Computed properties of Sr2CuZn (Amm2)

Sr2CuZn was derived from Sr2IrZn (Amm2) by replacing Ir by Cu.

Structure relaxed by r2SCAN in our DFT code. Relaxed separately: PBEsol (our DFT code).

Computing times, on virtual CPUs of a shared AMD EPYC server
Method | k-points | One run
r2SCAN (our DFT code) | 9×9×9 | 2 min on 1 CPU
PBEsol (our DFT code) | 9×9×9 | 59 s on 1 CPU
SCAN (VASP) | 9×9×9 | not given
HSE06 (our DFT code) | 7×7×7 | 2.4 min on 4 CPUs
HISS+SOC (our DFT code) | 7×7×7 | 7 min on 12 CPUs
One run is the wall time to compute the 4-atom cell from scratch, at fixed geometry with those k-points, plus any analysis of its bands, orbitals and charges, which differs between methods.

The plasma energy is the unscreened one, from the bands' slopes on the Fermi surface, which was sampled on a fine grid of its own, and not on the k-mesh. It is not the plasmon's energy, which is shifted by transitions between bands. Among metals that have been measured, Drude fits to optical data mostly come within 10% of such values for simple and noble metals. They are up to about 40% lower for transition metals and their compounds, and lower still for strongly correlated ones. The mean over directions is a root mean square. The resistivity is only the part that phonons cause in a perfect, ordered crystal, by the Boltzmann equation with harmonic phonons and no thermal expansion. In tests, half of 74 compounds measured 1.1 to 2 times r2SCAN's value, or 1.2 to 2.1 times PBEsol's, in part from their defects. A quarter measured more, carbides often several times as much, and a few about a third less than was computed. The mean over directions is the inverse of the mean conductivity, and is near a polycrystal's value.

The crystal is orthorhombic (Amm2). Its primitive cell in extended XYZ format, in Å:
4
Lattice="4.3885 0 0 0 2.3102 5.9 0 -2.3102 5.9" pbc="T T T"
Zn 2.194 0 4.844
Sr 0 0 11.791
Sr 2.194 0 8.449
Cu 0 0 3.629

Property | Method and value
Formation energy (eV/atom) | r2SCAN gives −0.119, PBEsol gives −0.100
Volume per atom (Å³) | r2SCAN gives 29.91, PBEsol gives 28.55
Resistivity from phonons at 300 K (mean over directions), in μΩ cm | r2SCAN gives 20.8, PBEsol gives 20.1
Drude plasma energy (mean over directions), in eV | r2SCAN gives 4.01, PBEsol gives 4.00

It has no band gap in r2SCAN. It has none in HSE06 or HISS+SOC either. VdW-DF2 in the program VASP disagrees on the formation energy, giving −0.354 eV/atom. Local-orbital LDA in the program SIESTA disagrees on the volume per atom, giving 26.45 Å³.

At 0 K, r2SCAN finds no imaginary vibration in a supercell of 108 atoms.